Relaxed structures: B6P5N

Shear strain was applied to B6P5N between [100] and [010]. The strain is the decrease of the right angle between them, in hundredths of a radian. Indices refer to the conventional cell of the ordered crystal (Cm). Only the atoms relaxed in the strained cells.

B6P5N (Cm), +1.5% shear strain between [100] and [010], relaxed in r2SCAN (VASP):
12
Lattice="-2.7233 -4.6808 0.0002 -2.6534 4.6405 0.0002 1.7686 0.0133 -5.0729" pbc="T T T"
B -0.94 -1.544 -5.045
B -0.892 4.63 -5.046
P -1.832 -3.118 -4.445
P -1.819 0.046 -4.449
P -1.797 3.039 -4.448
B -1.615 -3.119 -2.458
B -1.9 0.208 -2.482
B -1.88 2.87 -2.483
P -2.708 -1.558 -1.886
P -0.006 -0.014 -1.886
N -2.676 1.534 -1.915
B -2.681 1.532 -0.233

B6P5N (Cm), +1.5% shear strain between [100] and [010], relaxed in PBEsol (VASP):
12
Lattice="-2.7142 -4.6675 0 -2.6445 4.6273 0 1.7623 0.0132 -5.0562" pbc="T T T"
B -0.939 -1.538 -5.027
B -0.892 4.615 -5.027
P -1.832 -3.109 -4.428
P -1.812 0.051 -4.433
P -1.79 3.025 -4.431
B -1.898 0.217 -2.472
B -1.879 2.851 -2.472
B -1.597 -3.111 -2.444
P -2.698 -1.552 -1.883
P -0.004 -0.015 -1.883
N -2.668 1.53 -1.909
B -2.672 1.527 -0.249

B6P5N (Cm), +3% shear strain between [100] and [010], relaxed in r2SCAN (VASP):
12
Lattice="-2.7583 -4.701 0.0002 -2.6184 4.6204 0.0002 1.7686 0.0265 -5.0729" pbc="T T T"
B -0.952 -1.555 -5.045
B -0.857 4.62 -5.046
P -1.856 -3.129 -4.445
P -1.819 0.034 -4.449
P -1.774 3.027 -4.448
B -1.638 -3.131 -2.458
B -1.898 0.194 -2.482
B -1.859 2.855 -2.483
P -2.72 -1.577 -1.886
P -0.005 -0.013 -1.887
N -2.665 1.515 -1.915
B -2.669 1.509 -0.233

B6P5N (Cm), +3% shear strain between [100] and [010], relaxed in PBEsol (VASP):
12
Lattice="-2.749 -4.6876 0 -2.6096 4.6072 0 1.7623 0.0264 -5.0562" pbc="T T T"
B -0.951 -1.549 -5.027
B -0.856 4.604 -5.027
P -1.855 -3.119 -4.428
P -1.812 0.04 -4.433
P -1.767 3.014 -4.431
B -1.895 0.202 -2.472
B -1.857 2.835 -2.472
B -1.62 -3.123 -2.444
P -2.711 -1.571 -1.883
P -0.003 -0.014 -1.883
N -2.656 1.512 -1.908
B -2.66 1.505 -0.249

B6P5N (Cm), +4.5% shear strain between [100] and [010], relaxed in r2SCAN (VASP):
12
Lattice="-2.7933 -4.7211 0.0002 -2.5834 4.6002 0.0002 1.7686 0.0398 -5.0729" pbc="T T T"
B -0.964 -1.566 -5.045
B -0.821 4.609 -5.046
P -1.879 -3.14 -4.445
P -1.819 0.023 -4.449
P -1.751 3.015 -4.447
B -1.661 -3.143 -2.458
B -1.896 0.179 -2.482
B -1.837 2.841 -2.484
P -2.733 -1.597 -1.885
P -0.005 -0.012 -1.887
N -2.654 1.496 -1.915
B -2.657 1.487 -0.233

B6P5N (Cm), +4.5% shear strain between [100] and [010], relaxed in PBEsol (VASP):
12
Lattice="-2.7839 -4.7077 0 -2.5748 4.5871 0 1.7623 0.0397 -5.0562" pbc="T T T"
B -0.963 -1.56 -5.027
B -0.821 4.593 -5.028
P -1.878 -3.13 -4.428
P -1.812 0.029 -4.434
P -1.745 3.003 -4.43
B -1.893 0.187 -2.472
B -1.836 2.82 -2.472
B -1.643 -3.135 -2.444
P -2.725 -1.589 -1.883
P -0.002 -0.012 -1.883
N -2.645 1.493 -1.908
B -2.648 1.483 -0.249
